Relaxed structures: VSi2C3

The Si and V atoms of VSi2C3 were arranged in different patterns on the sites that they share. All patterns used one cell of 12 atoms with 6 of these sites, and the atoms and the lattice relaxed.

VSi2C3 (Cmc21), Cmc21 order with 44% unlike pairs, spin-polarized, relaxed in r2SCAN (VASP):
{"group": "Cmc2_1", "cell": {"a": 3.115, "b": 16.635, "c": 5.019}, "sites": [["C", "4a", 0, 0.119, 0.8713], ["C", "4a", 0, 0.2224, 0.3801], ["C", "4a", 0, 0.4391, 0.8833], ["Si", "4a", 0, 0.1145, 0.4968], ["Si", "4a", 0, 0.2244, 0.0042], ["V", "4a", 0, 0.4444, 0.4892]]}

VSi2C3 (Cmc21), Cmc21 order with 44% unlike pairs, spin-polarized, relaxed in PBEsol (GPAW):
{"group": "Cmc2_1", "cell": {"a": 3.113, "b": 16.661, "c": 4.982}, "sites": [["C", "4a", 0, 0.1183, 0.875], ["C", "4a", 0, 0.2224, 0.3838], ["C", "4a", 0, 0.439, 0.8792], ["Si", "4a", 0, 0.1141, 0.4956], ["Si", "4a", 0, 0.2242, 0.0063], ["V", "4a", 0, 0.4449, 0.4851]]}

VSi2C3 (Cmc21), Cmc21 order with 56% unlike pairs, spin-polarized, relaxed in r2SCAN (VASP):
{"group": "Cmc2_1", "cell": {"a": 3.131, "b": 16.634, "c": 5.019}, "sites": [["C", "4a", 0, 0.0483, 0.3678], ["C", "4a", 0, 0.2724, 0.8739], ["C", "4a", 0, 0.3869, 0.3874], ["Si", "4a", 0, 0.0579, 0.9921], ["Si", "4a", 0, 0.2775, 0.4977], ["V", "4a", 0, 0.389, 0.9815]]}

VSi2C3 (Cmc21), Cmc21 order with 56% unlike pairs, spin-polarized, relaxed in PBEsol (GPAW):
{"group": "Cmc2_1", "cell": {"a": 3.117, "b": 16.654, "c": 5.007}, "sites": [["C", "4a", 0, 0.0495, 0.3746], ["C", "4a", 0, 0.273, 0.8684], ["C", "4a", 0, 0.3875, 0.385], ["Si", "4a", 0, 0.0574, 0.9952], ["Si", "4a", 0, 0.2775, 0.4922], ["V", "4a", 0, 0.3881, 0.9849]]}

VSi2C3 (Cm), spin-polarized, relaxed in PBEsol (GPAW):
{"group": "Cm", "cell": {"a": 16.272, "b": 3.105, "c": 5.125, "beta": 90.25}, "sites": [["C", "2a", 0.051, 0.5, 0.8724], ["C", "2a", 0.1039, 0, 0.3765], ["C", "2a", 0.2102, 0, 0.8694], ["C", "2a", 0.2702, 0.5, 0.3831], ["C", "2a", 0.3833, 0.5, 0.8504], ["C", "2a", 0.4388, 0, 0.3802], ["Si", "2a", 0.0495, 0.5, 0.5009], ["Si", "2a", 0.1023, 0, 0.0039], ["Si", "2a", 0.2145, 0, 0.4978], ["Si", "2a", 0.382, 0.5, 0.4815], ["V", "2a", 0.2724, 0.5, 0.9912], ["V", "2a", 0.4356, 0, 0.9935]]}

VSi2C3 (Cmc21), Cmc21 order with 33% unlike pairs, relaxed in r2SCAN (VASP):
{"group": "Cmc2_1", "cell": {"a": 3.135, "b": 16.819, "c": 4.838}, "sites": [["C", "4a", 0, 0.0532, 0.3853], ["C", "4a", 0, 0.288, 0.8874], ["C", "4a", 0, 0.3957, 0.3846], ["Si", "4a", 0, 0.0541, 0.0026], ["Si", "4a", 0, 0.3949, 0.0009], ["V", "4a", 0, 0.2765, 0.4397]]}

VSi2C3 (Cmc21), Cmc21 order with 33% unlike pairs, relaxed in PBEsol (GPAW):
{"group": "Cmc2_1", "cell": {"a": 3.141, "b": 16.881, "c": 4.788}, "sites": [["C", "4a", 0, 0.053, 0.3904], ["C", "4a", 0, 0.288, 0.8872], ["C", "4a", 0, 0.395, 0.3899], ["Si", "4a", 0, 0.0543, 0.0037], ["Si", "4a", 0, 0.3947, 0.0014], ["V", "4a", 0, 0.2763, 0.4279]]}
